Magnetic moments of Pr11Cr4In9 (Cmmm)

The starting structure is that of Sm11Ni4In9 (Cmmm), with Sm replaced by Pr, and Ni replaced by Cr.

Method
VASP relaxed the atoms and the lattice in PBE, with PBE PAW potentials (Cr_pv, In_d, Pr_3), a 520 eV cutoff, Gaussian smearing of 0.1 eV and 2×2×7 k-points along the computed cell's own vectors. The spins are collinear and spin–orbit coupling is left out, so no moment has an orbital part. An atom's moment is the part within a sphere round it, so the atoms' moments needn't add up to the cell's. In a test, such moments on V to Ni lay typically 0.2 to 0.4 μB from measured ordered moments. In a test, a search of spin orders like the one below ended with antiparallel spins for three in four known antiferromagnets, and with parallel ones for seven in eight ferromagnets.

Computing times, on virtual CPUs of a shared Intel Xeon server
Method | k-points | Work | Runs | Total CPU time
PBE (VASP) | 2×2×7 | 1 cell of 24 atoms, relaxed | 10 | 21 h
A total includes any relaxation, mostly from another method's geometry, and further runs for band edges, spin states, other properties or references, whose cells and meshes can differ.

The 4f electrons of Pr are frozen in the core, as in Pr³⁺, so no computed moment includes theirs. By Hund's rules the free ion has 3.2 μB, from spin and orbit together, and a crystal's field can lower that. The PBE formation energy is against the pure elements, each relaxed by the same method, and has no fitted corrections. In a test on known compounds, such values lay typically 0.05 eV per atom from measured enthalpies, and over 0.18 in one case of ten. It doesn't show whether the crystal is stable against other compounds.

Results
Property | Method and value
Net spin moment of the 24-atom cell, without the 4f electrons of Pr | PBE gives 0.00 μB
Formation energy | PBE gives −0.206 eV/atom
Volume | PBE gives 27.72 Å³ per atom

In PBE the state given has antiparallel spins that cancel, and no gap or one of under 0.1 eV. Its spins started with sizes of 3 μB on Cr. The crystal was first relaxed from a start with parallel spins, and two other patterns of signs were then tried at that geometry. The lower lay 25 meV per atom of Cr below the first state, so it was relaxed in its turn and is the one given. The first had parallel spins, with a net moment of 13.70 μB for this cell. An order that wasn't tried may lie lower. The relaxation kept the symmetry of the atoms and their starting spins. Any distortions of under 0.02 Å were then averaged out.

Structure
The crystal is orthorhombic (Cmmm). Its 24-atom cell in extended XYZ format, in Å:
24
Lattice="7.5505 -11.3194 0 7.5505 11.3194 0 0 0 3.8922" pbc="T T T"
Cr 5.274 -2.259 1.946
Cr 9.827 2.259 1.946
Cr 5.274 2.259 1.946
Cr 9.827 -2.259 1.946
In 9.114 5.275 1.946
In 5.987 -5.275 1.946
In 9.114 -5.275 1.946
In 5.987 5.275 1.946
In 2.24 -1.612 1.946
In 12.862 1.612 1.946
In 2.24 1.612 1.946
In 12.862 -1.612 1.946
In 7.551 0 1.946
Pr 3.619 -3.911 0
Pr 11.482 3.911 0
Pr 3.619 3.911 0
Pr 11.482 -3.911 0
Pr 7.551 7.621 0
Pr 7.551 -7.621 0
Pr 7.551 2.916 0
Pr 7.551 -2.916 0
Pr 4.602 0 0
Pr 10.499 0 0
Pr 0 0 0

Spin moments in μB, without the 4f electrons of Pr, in the same order of atoms:
PBE: 3.36 3.36 −3.36 −3.36 −0.02 −0.02 0.02 0.02 −0.02 −0.02 0.02 0.02 0.00 −0.07 −0.07 0.07 0.07 0.00 0.00 0.00 0.00 0.00 0.00 0.00